Relaxed structures: Ta2NbN3

Films of Ta2NbN3 with (010) faces were cut to different thicknesses. Each has the bulk's composition, and bare surfaces. Indices refer to the conventional cell of the ordered crystal (Ima2). On the hexagonal axes of the simpler crystal in which Nb and Ta aren't told apart, (010) is of the type {10-10}. The in-plane lattice was held at the bulk's, and all atoms relaxed.

The (010) surface of Ta2NbN3 (Ima2), 4.5 Å film, relaxed in LDA (Quantum ESPRESSO):
12
Lattice="5.1576 0 0 0 5.7499 0 0 0 16.5081" pbc="T T F"
N 4.064 2.898 6.58
N 4.064 5.727 6.58
Ta 2.759 1.437 6.896
Nb 2.66 4.312 6.88
N 1.977 0 8.254
Ta 5.107 0 8.254
N 1.977 2.875 8.254
Ta 5.107 2.875 8.254
Nb 2.66 1.437 9.628
Ta 2.759 4.312 9.612
N 4.064 0.023 9.928
N 4.064 2.852 9.928

The (010) surface of Ta2NbN3 (Ima2), 8.9 Å film, relaxed in LDA (Quantum ESPRESSO):
24
Lattice="5.1576 0 0 0 5.7499 0 0 0 20.9807" pbc="T T F"
N 4.016 2.905 6.526
N 4.016 5.72 6.526
Ta 2.787 1.437 6.942
Nb 2.671 4.312 6.884
Ta 5.147 2.898 8.178
Ta 5.147 5.727 8.178
N 1.997 0.011 8.306
N 1.997 2.864 8.306
Nb 2.573 1.437 9.787
Ta 2.574 4.312 9.769
N 4.167 2.892 9.957
N 4.167 5.733 9.957
N 1.588 2.892 11.024
N 1.588 5.733 11.024
Nb 5.152 1.437 11.194
Ta 5.153 4.312 11.212
N 4.576 0.011 12.674
N 4.576 2.864 12.674
Ta 2.568 2.898 12.803
Ta 2.568 5.727 12.803
Ta 0.209 1.437 14.039
Nb 0.092 4.312 14.097
N 1.437 2.905 14.455
N 1.437 5.72 14.455

The (010) surface of Ta2NbN3 (Ima2), 13.4 Å film, relaxed in LDA (Quantum ESPRESSO):
36
Lattice="5.1576 0 0 0 5.7499 0 0 0 25.4533" pbc="T T F"
N 4.058 2.917 6.546
N 4.058 5.707 6.546
Ta 2.831 1.437 6.939
Nb 2.669 4.312 6.868
Ta 5.15 2.904 8.207
Ta 5.15 5.721 8.207
N 2.005 0.015 8.286
N 2.005 2.86 8.286
Nb 2.558 1.437 9.772
Ta 2.561 4.312 9.755
N 4.153 2.891 9.986
N 4.153 5.734 9.986
N 1.55 2.891 10.987
N 1.55 5.734 10.987
Nb 5.147 1.437 11.225
Ta 5.139 4.312 11.237
Ta 2.568 0 12.727
N 4.587 0 12.727
Ta 2.568 2.875 12.727
N 4.587 2.875 12.727
Ta 5.139 1.437 14.216
Nb 5.147 4.312 14.228
N 1.55 0.016 14.466
N 1.55 2.859 14.466
N 4.153 0.016 15.467
N 4.153 2.859 15.467
Ta 2.561 1.437 15.698
Nb 2.558 4.312 15.682
Ta 5.15 0.029 17.246
Ta 5.15 2.846 17.246
N 2.005 2.89 17.168
N 2.005 5.735 17.168
Ta 2.831 4.312 18.514
Nb 2.669 1.437 18.586
N 4.058 0.042 18.907
N 4.058 2.833 18.907
